Relaxed structures: Ti2ZnN

A uniaxial stress strained Ti2ZnN along [1-100]. Positive strain is tensile. The atoms and the rest of the lattice relaxed, so that the only stress is the imposed one.

Ti2ZnN (P63/mmc), relaxed in AM05 (SIESTA):
{"group": "P6_3/mmc", "cell": {"a": 2.975, "c": 13.357}, "sites": [["N", "2a", 0, 0, 0], ["Ti", "4f", "1/3", "2/3", 0.5845], ["Zn", "2c", "1/3", "2/3", 0.25]]}

Ti2ZnN (P63/mmc), -2.4% uniaxial strain along [1-100], relaxed in r2SCAN (our DFT code):
{"group": "Cmcm", "cell": {"a": 3.013, "b": 5.079, "c": 13.411}, "sites": [["N", "4a", 0, 0, 0], ["Ti", "8f", 0, 0.334, 0.0849], ["Zn", "4c", 0, 0.3274, 0.75]]}

Ti2ZnN (P63/mmc), -2.4% uniaxial strain along [1-100], relaxed in PBEsol (our DFT code):
{"group": "Cmcm", "cell": {"a": 2.994, "b": 5.048, "c": 13.327}, "sites": [["N", "4a", 0, 0, 0], ["Ti", "8f", 0, 0.3343, 0.0847], ["Zn", "4c", 0, 0.3271, 0.75]]}

Ti2ZnN (P63/mmc), -2.4% uniaxial strain along [1-100], relaxed in r2SCAN+rVV10 (our DFT code):
{"group": "Cmcm", "cell": {"a": 3.005, "b": 5.064, "c": 13.377}, "sites": [["N", "4a", 0, 0, 0], ["Ti", "8f", 0, 0.334, 0.0853], ["Zn", "4c", 0, 0.3272, 0.75]]}

Ti2ZnN (P63/mmc), -2.4% uniaxial strain along [1-100], relaxed in HSE06 (our DFT code):
{"group": "Cmcm", "cell": {"a": 3.011, "b": 5.064, "c": 13.428}, "sites": [["N", "4a", 0, 0, 0], ["Ti", "8f", 0, 0.3337, 0.0833], ["Zn", "4c", 0, 0.3271, 0.75]]}

Ti2ZnN (P63/mmc), -1.2% uniaxial strain along [1-100], relaxed in r2SCAN (our DFT code):
{"group": "Cmcm", "cell": {"a": 3.01, "b": 5.141, "c": 13.358}, "sites": [["N", "4a", 0, 0, 0], ["Ti", "8f", 0, 0.3336, 0.0846], ["Zn", "4c", 0, 0.3305, 0.75]]}

Ti2ZnN (P63/mmc), -1.2% uniaxial strain along [1-100], relaxed in PBEsol (our DFT code):
{"group": "Cmcm", "cell": {"a": 2.991, "b": 5.11, "c": 13.269}, "sites": [["N", "4a", 0, 0, 0], ["Ti", "8f", 0, 0.3338, 0.0844], ["Zn", "4c", 0, 0.3304, 0.75]]}

Ti2ZnN (P63/mmc), -1.2% uniaxial strain along [1-100], relaxed in r2SCAN+rVV10 (our DFT code):
{"group": "Cmcm", "cell": {"a": 3.001, "b": 5.126, "c": 13.323}, "sites": [["N", "4a", 0, 0, 0], ["Ti", "8f", 0, 0.3336, 0.085], ["Zn", "4c", 0, 0.3304, 0.75]]}

Ti2ZnN (P63/mmc), -1.2% uniaxial strain along [1-100], relaxed in HSE06 (our DFT code):
{"group": "Cmcm", "cell": {"a": 3.003, "b": 5.127, "c": 13.397}, "sites": [["N", "4a", 0, 0, 0], ["Ti", "8f", 0, 0.3334, 0.0831], ["Zn", "4c", 0, 0.3304, 0.75]]}

Ti2ZnN (P63/mmc), +1.2% uniaxial strain along [1-100], relaxed in r2SCAN (our DFT code):
{"group": "Cmcm", "cell": {"a": 2.998, "b": 5.266, "c": 13.276}, "sites": [["N", "4a", 0, 0, 0], ["Ti", "8f", 0, 0.3332, 0.0843], ["Zn", "4c", 0, 0.3359, 0.75]]}

Ti2ZnN (P63/mmc), +1.2% uniaxial strain along [1-100], relaxed in PBEsol (our DFT code):
{"group": "Cmcm", "cell": {"a": 2.98, "b": 5.234, "c": 13.178}, "sites": [["N", "4a", 0, 0, 0], ["Ti", "8f", 0, 0.333, 0.084], ["Zn", "4c", 0, 0.336, 0.75]]}

Ti2ZnN (P63/mmc), +1.2% uniaxial strain along [1-100], relaxed in r2SCAN+rVV10 (our DFT code):
{"group": "Cmcm", "cell": {"a": 2.989, "b": 5.251, "c": 13.238}, "sites": [["N", "4a", 0, 0, 0], ["Ti", "8f", 0, 0.3331, 0.0846], ["Zn", "4c", 0, 0.3361, 0.75]]}

Ti2ZnN (P63/mmc), +1.2% uniaxial strain along [1-100], relaxed in HSE06 (our DFT code):
{"group": "Cmcm", "cell": {"a": 2.988, "b": 5.251, "c": 13.342}, "sites": [["N", "4a", 0, 0, 0], ["Ti", "8f", 0, 0.3334, 0.0829], ["Zn", "4c", 0, 0.336, 0.75]]}

Ti2ZnN (P63/mmc), +2.4% uniaxial strain along [1-100], relaxed in r2SCAN (our DFT code):
{"group": "Cmcm", "cell": {"a": 2.991, "b": 5.328, "c": 13.243}, "sites": [["N", "4a", 0, 0, 0], ["Ti", "8f", 0, 0.3332, 0.0842], ["Zn", "4c", 0, 0.3383, 0.75]]}

Ti2ZnN (P63/mmc), +2.4% uniaxial strain along [1-100], relaxed in PBEsol (our DFT code):
{"group": "Cmcm", "cell": {"a": 2.973, "b": 5.296, "c": 13.144}, "sites": [["N", "4a", 0, 0, 0], ["Ti", "8f", 0, 0.3328, 0.0839], ["Zn", "4c", 0, 0.3387, 0.75]]}

Ti2ZnN (P63/mmc), +2.4% uniaxial strain along [1-100], relaxed in r2SCAN+rVV10 (our DFT code):
{"group": "Cmcm", "cell": {"a": 2.983, "b": 5.313, "c": 13.203}, "sites": [["N", "4a", 0, 0, 0], ["Ti", "8f", 0, 0.3331, 0.0845], ["Zn", "4c", 0, 0.3385, 0.75]]}

Ti2ZnN (P63/mmc), +2.4% uniaxial strain along [1-100], relaxed in HSE06 (our DFT code):
{"group": "Cmcm", "cell": {"a": 2.98, "b": 5.313, "c": 13.317}, "sites": [["N", "4a", 0, 0, 0], ["Ti", "8f", 0, 0.3336, 0.0827], ["Zn", "4c", 0, 0.3383, 0.75]]}

Ti2ZnN (P63/mmc), +2.4% uniaxial strain along [1-100], relaxed in AM05 (SIESTA):
{"group": "Cmcm", "cell": {"a": 2.963, "b": 5.276, "c": 13.26}, "sites": [["N", "4a", 0, 0, 0], ["Ti", "8f", 0, 0.3327, 0.0841], ["Zn", "4c", 0, 0.3392, 0.75]]}

Ti2ZnN (P63/mmc), +2.4% uniaxial strain along [1-100], other dimensions held, relaxed in r2SCAN (our DFT code):
{"group": "Cmcm", "cell": {"a": 3.004, "b": 5.328, "c": 13.314}, "sites": [["N", "4a", 0, 0, 0], ["Ti", "8f", 0, 0.3333, 0.0838], ["Zn", "4c", 0, 0.3374, 0.75]]}

Ti2ZnN (P63/mmc), +2.4% uniaxial strain along [1-100], other dimensions held, relaxed in PBEsol (our DFT code):
{"group": "Cmcm", "cell": {"a": 2.986, "b": 5.296, "c": 13.219}, "sites": [["N", "4a", 0, 0, 0], ["Ti", "8f", 0, 0.333, 0.0835], ["Zn", "4c", 0, 0.3377, 0.75]]}

Ti2ZnN (P63/mmc), +2.4% uniaxial strain along [1-100], other dimensions held, relaxed in r2SCAN+rVV10 (our DFT code):
{"group": "Cmcm", "cell": {"a": 2.996, "b": 5.313, "c": 13.276}, "sites": [["N", "4a", 0, 0, 0], ["Ti", "8f", 0, 0.3332, 0.0841], ["Zn", "4c", 0, 0.3376, 0.75]]}

Ti2ZnN (P63/mmc), +2.4% uniaxial strain along [1-100], other dimensions held, relaxed in HSE06 (our DFT code):
{"group": "Cmcm", "cell": {"a": 2.996, "b": 5.313, "c": 13.368}, "sites": [["N", "4a", 0, 0, 0], ["Ti", "8f", 0, 0.3336, 0.0824], ["Zn", "4c", 0, 0.3373, 0.75]]}
